Relaxed structures: HfPo

The crystal structure of HfPo was changed from NiAs type to rocksalt, zinc blende or wurtzite. The composition was held, and the atoms and the lattice relaxed within each structure's symmetry.

HfPo (P63/mmc), relaxed in PBEsol+SOC (our DFT code):
{"group": "P6_3/mmc", "cell": {"a": 3.688, "c": 8.348}, "sites": [["Hf", "2a", 0, 0, 0], ["Po", "2c", "1/3", "2/3", 0.25]]}

HfPo (P63/mmc), relaxed in OFR2 (VASP):
{"group": "P6_3/mmc", "cell": {"a": 3.713, "c": 8.244}, "sites": [["Hf", "2a", 0, 0, 0], ["Po", "2c", "1/3", "2/3", 0.25]]}

HfPo (P63/mmc), relaxed in r2SCAN+SOC (our DFT code):
{"group": "P6_3/mmc", "cell": {"a": 3.744, "c": 8.351}, "sites": [["Hf", "2a", 0, 0, 0], ["Po", "2c", "1/3", "2/3", 0.25]]}

HfPo (Fm-3m), relaxed in PBEsol (VASP):
{"group": "Fm-3m", "cell": {"a": 5.946}, "sites": [["Hf", "4a", 0, 0, 0], ["Po", "4b", 0, 0, 0.5]]}

HfPo (Fm-3m), relaxed in PBEsol+SOC (our DFT code):
{"group": "Fm-3m", "cell": {"a": 5.96}, "sites": [["Hf", "4a", 0, 0, 0], ["Po", "4b", 0, 0, 0.5]]}

HfPo (Fm-3m), relaxed in OFR2 (VASP):
{"group": "Fm-3m", "cell": {"a": 5.947}, "sites": [["Hf", "4a", 0, 0, 0], ["Po", "4b", 0, 0, 0.5]]}

HfPo (Fm-3m), relaxed in r2SCAN+SOC (our DFT code):
{"group": "Fm-3m", "cell": {"a": 6.009}, "sites": [["Hf", "4a", 0, 0, 0], ["Po", "4b", 0, 0, 0.5]]}

HfPo (F-43m), relaxed in PBEsol (VASP):
{"group": "F-43m", "cell": {"a": 6.568}, "sites": [["Hf", "4a", 0, 0, 0], ["Po", "4d", 0.25, 0.25, 0.75]]}

HfPo (F-43m), relaxed in PBEsol+SOC (our DFT code):
{"group": "F-43m", "cell": {"a": 6.581}, "sites": [["Hf", "4a", 0, 0, 0], ["Po", "4d", 0.25, 0.25, 0.75]]}

HfPo (F-43m), relaxed in OFR2 (VASP):
{"group": "F-43m", "cell": {"a": 6.564}, "sites": [["Hf", "4a", 0, 0, 0], ["Po", "4d", 0.25, 0.25, 0.75]]}

HfPo (F-43m), relaxed in r2SCAN+SOC (our DFT code):
{"group": "F-43m", "cell": {"a": 6.626}, "sites": [["Hf", "4a", 0, 0, 0], ["Po", "4d", 0.25, 0.25, 0.75]]}
